Computed properties of CrNb2AlC3 (R3m)

This crystal was modelled from TiNb2AlC3 (R3m; itself made from Nb4C3 by substitution) by replacing Ti by Cr.

Quantum ESPRESSO relaxed the cell in PBEsol, with PseudoDojo 0.4.1 norm-conserving PBEsol pseudopotentials, cutoffs of 90 Ry for the orbitals and 360 Ry for the density, and Gaussian smearing of 0.1 eV. A copy was also relaxed with the machine-learned potential PET-OMat-S.

Computing times, on virtual CPUs of a shared Intel Xeon server
Method | k-points | One run
PBEsol (Quantum ESPRESSO) | 14×14×14 | 3.3 min on 16 CPUs
OFR2 (VASP) | 14×14×14 | not given
RPA@r2SCAN (VASP) | n/a | not given
PET-OMat-S | n/a | under 1 s on 1 CPU
One run is the wall time to compute the 7-atom cell from scratch, at fixed geometry with those k-points, plus any analysis of its bands, orbitals and charges, which differs between methods. The RPA's time for a cell covers about twenty starts of its program, on the primitive cell and several k-meshes, which count as one run.

The properties listed below are for a state with no moment on Cr. The formation energy's elemental references include diamond-cubic C. The density of states is a broadened average over interpolated bands, and can be 20% or more from the value at the Fermi level itself.

The crystal is trigonal, R3m (No. 160, hexagonal axes), with a = 3.229 Å, c = 25.419 Å. Its sites are C 3a (0, 0, 0.7592), 3a (0, 0, 0.9879), 3a (0, 0, 0.2247); Al 3a (0, 0, 0.6237); Cr 3a (0, 0, 0.8892); Nb 3a (0, 0, 0.3781), 3a (0, 0, 0.1372).

Property | PBEsol | PET-OMat-S
Formation energy (eV/atom) | −0.270 | −0.212
Volume per atom (Å³) | 10.93 | 11.30
Bulk modulus (GPa) | n/a | 226
Density of states at E_F (states/eV per atom) | 0.42 | n/a

It has no band gap in PBEsol, and the states at the Fermi level are mainly Cr d and Nb d.

At 0 K, PET-OMat-S finds no imaginary vibration in a supercell of 28 atoms. The RPA's numerical error is about 5 meV per atom in a crystal with a clear gap and 15 in one without, or at times three times that, so it doesn't resolve smaller differences. Its formation energies count from magnetic elements whose own energies can be 0.1 to 0.2 eV per atom off. In RPA@r2SCAN (VASP), at the PBEsol geometry and so with some strain energy, this crystal's formation energy from the elements is −0.257 eV/atom.